Relaxed structures: LaTaO4

Films of LaTaO4 with (001) faces were cut to different thicknesses. Each has the bulk's composition, and bare surfaces. Indices refer to the conventional cell of the ordered crystal (I41/a). The in-plane lattice was held at the bulk's, and all atoms relaxed.

LaTaO4 (I41/a), relaxed in PBEsol (VASP):
{"group": "I4_1/a", "origin": 2, "cell": {"a": 5.377, "c": 11.458}, "sites": [["La", "4b", 0, 0.25, 0.625], ["O", "16f", 0.1674, 0.0082, 0.2134], ["Ta", "4a", 0, 0.25, 0.125]]}

LaTaO4 (I41/a), relaxed in vdW-DF2 (SIESTA):
{"group": "I4_1/a", "origin": 2, "cell": {"a": 5.529, "c": 12.044}, "sites": [["La", "4b", 0, 0.25, 0.625], ["O", "16f", 0.1548, 0.0032, 0.2093], ["Ta", "4a", 0, 0.25, 0.125]]}

The (001) surface of LaTaO4 (I41/a), 5.7 Å film, relaxed in PBEsol (VASP):
12
Lattice="5.377 0 0 0 5.377 0 0 0 17.8909" pbc="T T F"
O 1.063 1.042 6.661
O 4.314 4.335 6.661
La 2.688 2.688 7.457
Ta 0 0 7.746
O 4.149 1.289 8.535
O 1.228 4.088 8.535
O 1.46 1.289 9.356
O 3.917 4.088 9.356
Ta 2.688 0 10.145
La 0 2.688 10.434
O 3.751 1.042 11.229
O 1.626 4.335 11.229

The (001) surface of LaTaO4 (I41/a), 5.7 Å film, relaxed in r2SCAN (VASP):
12
Lattice="5.41 0 0 0 5.41 0 0 0 17.8909" pbc="T T F"
O 1.072 1.034 6.648
O 4.338 4.376 6.648
La 2.705 2.705 7.449
Ta 0 0 7.725
O 4.197 1.296 8.52
O 1.213 4.114 8.52
O 1.492 1.296 9.371
O 3.918 4.114 9.371
Ta 2.705 0 10.166
La 0 2.705 10.442
O 3.777 1.034 11.243
O 1.633 4.376 11.243

The (001) surface of LaTaO4 (I41/a), 5.7 Å film, relaxed in vdW-DF2 (SIESTA):
12
Lattice="5.5287 0 0 0 5.5287 0 0 0 17.8909" pbc="T T F"
O 1.18 1.005 6.536
O 4.348 4.523 6.536
La 2.764 2.764 7.455
Ta 0 0 7.577
O 4.44 1.366 8.464
O 1.088 4.163 8.464
O 1.676 1.366 9.426
O 3.853 4.163 9.426
Ta 2.764 0 10.314
La 0 2.764 10.436
O 3.945 1.005 11.355
O 1.584 4.523 11.355

The (001) surface of LaTaO4 (I41/a), 8.6 Å film, relaxed in PBEsol (VASP):
18
Lattice="5.377 0 0 0 5.377 0 0 0 20.7558" pbc="T T F"
O 1.138 0.978 6.655
O 4.239 4.399 6.655
La 2.688 2.688 7.49
Ta 0 0 7.719
O 4.305 1.392 8.534
O 1.072 3.985 8.534
O 1.648 1.198 9.361
O 3.729 4.179 9.361
Ta 2.688 0 10.378
La 0 2.688 10.378
O 3.886 1.041 11.395
O 1.491 4.336 11.395
O 1.296 1.617 12.222
O 4.081 3.76 12.222
Ta 2.688 2.688 13.037
La 0 0 13.266
O 3.667 1.551 14.101
O 1.71 3.826 14.101

The (001) surface of LaTaO4 (I41/a), 8.6 Å film, relaxed in r2SCAN (VASP):
18
Lattice="5.41 0 0 0 5.41 0 0 0 20.7558" pbc="T T F"
O 1.155 0.97 6.616
O 4.255 4.44 6.616
La 2.705 2.705 7.467
Ta 0 0 7.664
O 4.361 1.392 8.497
O 1.049 4.018 8.497
O 1.694 1.223 9.366
O 3.716 4.187 9.366
Ta 2.705 0 10.378
La 0 2.705 10.378
O 3.928 1.011 11.389
O 1.482 4.399 11.389
O 1.313 1.656 12.259
O 4.097 3.754 12.259
Ta 2.705 2.705 13.092
La 0 0 13.288
O 3.675 1.55 14.14
O 1.735 3.86 14.14

The (001) surface of LaTaO4 (I41/a), 8.6 Å film, relaxed in vdW-DF2 (SIESTA):
18
Lattice="5.5287 0 0 0 5.5287 0 0 0 20.7558" pbc="T T F"
O 1.231 0.978 6.444
O 4.297 4.55 6.444
La 2.764 2.764 7.397
Ta 0 0 7.457
O 4.538 1.399 8.38
O 0.991 4.129 8.38
O 1.84 1.335 9.374
O 3.689 4.194 9.374
Ta 2.764 0 10.378
La 0 2.764 10.378
O 4.099 0.925 11.382
O 1.43 4.604 11.382
O 1.365 1.773 12.376
O 4.164 3.755 12.376
Ta 2.764 2.764 13.299
La 0 0 13.359
O 3.743 1.533 14.311
O 1.786 3.996 14.311

The (001) surface of LaTaO4 (I41/a), 11.5 Å film, relaxed in PBEsol (VASP):
24
Lattice="5.377 0 0 0 5.377 0 0 0 23.6207" pbc="T T F"
O 1.117 1.004 6.64
O 4.26 4.373 6.64
La 2.688 2.688 7.498
Ta 0 0 7.7
O 4.276 1.331 8.561
O 1.101 4.046 8.561
O 1.665 1.298 9.34
O 3.712 4.079 9.34
Ta 2.688 0 10.272
La 0 2.688 10.404
O 3.966 0.858 11.338
O 1.411 4.519 11.338
O 1.411 1.831 12.283
O 3.966 3.546 12.283
La 0 0 13.217
Ta 2.688 2.688 13.349
O 3.712 1.39 14.28
O 1.665 3.987 14.28
O 1.101 1.358 15.06
O 4.276 4.019 15.06
Ta 0 2.688 15.921
La 2.688 0 16.122
O 4.26 1.685 16.981
O 1.117 3.692 16.981

The (001) surface of LaTaO4 (I41/a), 11.5 Å film, relaxed in r2SCAN (VASP):
24
Lattice="5.41 0 0 0 5.41 0 0 0 23.6207" pbc="T T F"
O 1.139 0.992 6.586
O 4.271 4.418 6.586
La 2.705 2.705 7.456
Ta 0 0 7.63
O 4.338 1.341 8.503
O 1.072 4.069 8.503
O 1.71 1.31 9.332
O 3.7 4.1 9.332
Ta 2.705 0 10.269
La 0 2.705 10.383
O 3.994 0.85 11.323
O 1.416 4.56 11.323
O 1.416 1.855 12.297
O 3.994 3.555 12.297
La 0 0 13.238
Ta 2.705 2.705 13.351
O 3.7 1.395 14.289
O 1.71 4.015 14.289
O 1.072 1.364 15.118
O 4.338 4.046 15.118
Ta 0 2.705 15.991
La 2.705 0 16.165
O 4.271 1.713 17.035
O 1.139 3.697 17.035

The (001) surface of LaTaO4 (I41/a), 11.5 Å film, relaxed in vdW-DF2 (SIESTA):
24
Lattice="5.5287 0 0 0 5.5287 0 0 0 23.6207" pbc="T T F"
O 1.225 0.984 6.37
O 4.303 4.544 6.37
La 2.764 2.764 7.325
Ta 0 0 7.383
O 4.53 1.384 8.318
O 0.999 4.145 8.318
O 1.843 1.367 9.293
O 3.685 4.162 9.293
Ta 2.764 0 10.268
La 0 2.764 10.308
O 4.115 0.848 11.3
O 1.414 4.681 11.3
O 1.414 1.917 12.321
O 4.115 3.612 12.321
La 0 0 13.313
Ta 2.764 2.764 13.353
O 3.685 1.397 14.328
O 1.843 4.131 14.328
O 0.999 1.38 15.303
O 4.53 4.149 15.303
Ta 0 2.764 16.238
La 2.764 0 16.295
O 4.303 1.78 17.251
O 1.225 3.749 17.251
